Relaxed structures: MgP2

One point defect at a time was put into MgP2: Mg vacancy; P vacancy (site 2 of 2). The perfect cell has 48 atoms. Its lattice was held, and the atoms relaxed.

A neutral Mg vacancy in MgP2 (Pna21), 48-atom cell, relaxed in r2SCAN:
47
Lattice="0 -10.7407 0 9.848 -5.3704 0 0 5.3704 10.484" pbc="T T T"
Mg 6.336 -12.877 0.003
Mg 6.38 -7.491 0.014
P 3.62 -5.231 0.75
P 8.649 -13.612 0.824
P 3.718 -10.45 0.822
P 8.665 -8.31 0.78
P 9.761 -12.161 1.913
P 4.831 -11.98 1.882
P 9.805 -6.81 1.867
P 4.905 -6.565 1.882
Mg 3.414 -3.337 2.528
Mg 8.344 -10.113 2.589
Mg 3.459 -8.544 2.585
Mg 8.417 -4.79 2.616
P 6.1 -11.02 3.426
P 1.163 -7.736 3.441
P 6.144 -5.599 3.446
P 1.191 -2.412 3.433
P 4.936 -9.514 4.474
P 4.941 -4.11 4.473
P 0.009 -3.899 4.492
P 0.072 1.441 4.506
Mg 6.33 -7.481 5.216
Mg 6.405 -2.133 5.224
Mg 1.504 -0.57 5.234
Mg 1.436 -5.896 5.27
P 8.583 -8.339 6.043
P 3.714 -5.063 6.063
P 8.659 -2.999 6.073
P 3.745 0.288 6.088
P 9.802 -12.228 7.141
P 9.819 -6.875 7.092
P 4.855 -6.585 7.114
P 4.952 -1.193 7.117
Mg 8.409 -10.183 7.86
Mg 8.453 -4.826 7.938
Mg 3.561 -3.192 7.883
Mg 3.461 2.116 7.915
P 1.198 -2.522 8.557
P 6.137 -5.663 8.671
P 6.163 -0.254 8.715
P 1.196 2.926 8.724
P 0.097 -3.893 9.742
P 5.004 -4.161 9.754
P 4.942 1.183 9.8
P 0.114 1.389 9.827
Mg 1.479 -5.948 10.474

A neutral Mg vacancy in MgP2 (Pna21), 48-atom cell, relaxed in PBEsol:
47
Lattice="0 -10.71 0 9.8591 -5.355 0 0 5.355 10.4093" pbc="T T T"
Mg 6.35 -12.836 0.007
Mg 6.398 -7.468 0.017
P 3.592 -5.248 0.715
P 8.672 -13.549 0.81
P 3.717 -10.427 0.817
P 8.681 -8.299 0.763
P 9.805 -12.09 1.882
P 4.82 -11.965 1.875
P 9.802 -6.786 1.855
P 4.896 -6.553 1.867
Mg 3.39 -3.357 2.483
Mg 8.338 -10.086 2.573
Mg 3.45 -8.529 2.571
Mg 8.413 -4.754 2.582
P 6.101 -10.996 3.397
P 1.166 -7.711 3.418
P 6.14 -5.566 3.407
P 1.187 -2.409 3.403
P 4.951 -9.481 4.444
P 4.933 -4.078 4.433
P 0.01 -3.898 4.465
P 0.073 1.43 4.471
Mg 6.351 -7.445 5.165
Mg 1.442 -5.889 5.244
Mg 6.424 -2.126 5.186
Mg 1.522 -0.571 5.19
P 8.593 -8.308 6.002
P 3.716 -5.047 6.017
P 8.669 -2.994 6.031
P 3.757 0.287 6.047
P 9.832 -6.838 7.04
P 9.808 -12.198 7.11
P 4.862 -6.569 7.059
P 4.964 -1.196 7.072
Mg 8.418 -10.142 7.813
Mg 3.556 -3.183 7.83
Mg 8.462 -4.802 7.894
Mg 3.468 2.111 7.859
P 1.207 -2.485 8.508
P 6.146 -5.644 8.608
P 6.172 -0.245 8.659
P 1.2 2.894 8.668
P 5.012 -4.145 9.693
P 0.107 -3.878 9.681
P 4.943 1.184 9.745
P 0.146 1.342 9.783
Mg 1.485 -5.941 10.398

A neutral P vacancy (site 2 of 2) in MgP2 (Pna21), 48-atom cell, spin-polarized, relaxed in r2SCAN:
47
Lattice="0 -10.7407 0 9.848 -5.3704 0 0 5.3704 10.484" pbc="T T T"
Mg 1.395 -11.283 0.019
Mg 6.354 -7.528 0.029
Mg 1.444 -5.953 0.038
P 8.675 -13.629 0.829
P 3.67 -10.433 0.829
P 3.714 -5.066 0.849
P 8.62 -8.367 0.86
P 4.857 -11.94 1.854
P 9.764 -6.843 1.912
P 4.891 -6.547 1.92
P 0.127 -6.963 1.992
Mg 8.472 -10.307 2.595
Mg 3.46 -8.555 2.622
Mg 3.464 -3.209 2.646
Mg 8.56 -4.68 2.709
P 6.123 -11.017 3.429
P 6.19 -5.595 3.461
P 1.195 -2.405 3.471
P 0.407 1.847 4.4
P 4.945 -9.522 4.49
P 4.955 -4.153 4.516
P 0.077 -3.967 4.486
Mg 6.397 -7.514 5.217
Mg 1.318 -6.169 5.197
Mg 6.425 -2.156 5.247
Mg 1.4 -0.454 5.207
P 8.65 -8.396 6.043
P 3.641 -5.193 5.978
P 8.781 -2.996 5.969
P 3.714 0.248 6.068
P 9.77 -6.846 7.073
P 4.858 -6.627 7.086
P 4.886 -1.254 7.106
P 9.732 -12.2 7.191
Mg 8.387 -4.819 7.832
Mg 3.407 -3.28 7.772
Mg 8.342 -10.174 7.898
Mg 3.439 2.112 7.863
P 6.075 -5.624 8.651
P 1.188 -2.381 8.656
P 6.099 -0.308 8.711
P 1.176 2.962 8.716
P 4.895 -4.124 9.7
P 0.016 -3.87 9.734
P 4.955 1.219 9.745
P 0.019 1.44 9.757
Mg 6.375 -7.486 10.467

A neutral P vacancy (site 2 of 2) in MgP2 (Pna21), 48-atom cell, spin-polarized, relaxed in PBEsol:
47
Lattice="0 -10.71 0 9.8591 -5.355 0 0 5.355 10.4093" pbc="T T T"
Mg 1.405 -11.263 0.022
Mg 6.358 -7.518 0.047
Mg 1.449 -5.945 0.055
P 8.72 -13.571 0.844
P 3.664 -10.394 0.832
P 3.718 -5.043 0.843
P 8.624 -8.376 0.864
P 4.86 -11.903 1.837
P 9.761 -6.834 1.898
P 4.868 -6.543 1.917
P 0.238 -7.037 2.067
Mg 8.532 -10.334 2.581
Mg 3.311 -8.492 2.611
Mg 3.467 -3.195 2.629
Mg 8.548 -4.68 2.678
P 6.134 -10.964 3.39
P 6.188 -5.581 3.428
P 1.198 -2.395 3.446
P 0.431 1.897 4.32
P 4.931 -9.469 4.423
P 4.972 -4.129 4.489
P 0.1 -3.966 4.465
Mg 6.409 -7.496 5.167
Mg 1.348 -6.158 5.165
Mg 6.445 -2.127 5.202
Mg 1.402 -0.439 5.159
P 3.654 -5.181 5.93
P 8.807 -2.983 5.905
P 8.661 -8.376 5.994
P 3.721 0.255 6.006
P 9.769 -6.814 7.019
P 4.866 -6.617 7.037
P 4.883 -1.252 7.05
P 9.739 -12.158 7.144
Mg 3.394 -3.271 7.702
Mg 8.335 -10.137 7.847
Mg 8.374 -4.794 7.766
Mg 3.439 2.098 7.807
P 6.072 -5.597 8.592
P 1.185 -2.367 8.589
P 6.103 -0.317 8.653
P 1.172 2.941 8.655
P 4.882 -4.098 9.63
P 0.02 -3.86 9.67
P 4.977 1.227 9.682
P 0.014 1.414 9.686
Mg 6.409 -7.448 10.398
